Relaxed structures: ScYAl2O6

In ScYAl2O6, every Y atom was replaced by Ti, Fe, Lu or Bi. Each began in the structure of ScYAl2O6, and the atoms and the lattice relaxed within its symmetry.

ScLuAl2O6 (P-3m1), unstable to distortion according to a learned potential, relaxed in PBEsol (VASP):
{"group": "P-3m1", "cell": {"a": 3.287, "c": 11.45}, "sites": [["Al", "2d", "1/3", "2/3", 0.2537], ["Lu", "1a", 0, 0, 0], ["O", "2c", 0, 0, 0.2536], ["O", "2d", "1/3", "2/3", 0.0923], ["O", "2d", "1/3", "2/3", 0.4149], ["Sc", "1b", 0, 0, 0.5]]}

ScTiAl2O6 (P-3m1), held on the lattice of ScYAl2O6, spin-polarized, relaxed in PBEsol (VASP):
{"group": "P-3m1", "cell": {"a": 3.33, "c": 11.451}, "sites": [["Al", "2d", "1/3", "2/3", 0.2484], ["O", "2c", 0, 0, 0.2483], ["O", "2d", "1/3", "2/3", 0.0841], ["O", "2d", "1/3", "2/3", 0.4127], ["Sc", "1b", 0, 0, 0.5], ["Ti", "1a", 0, 0, 0]]}
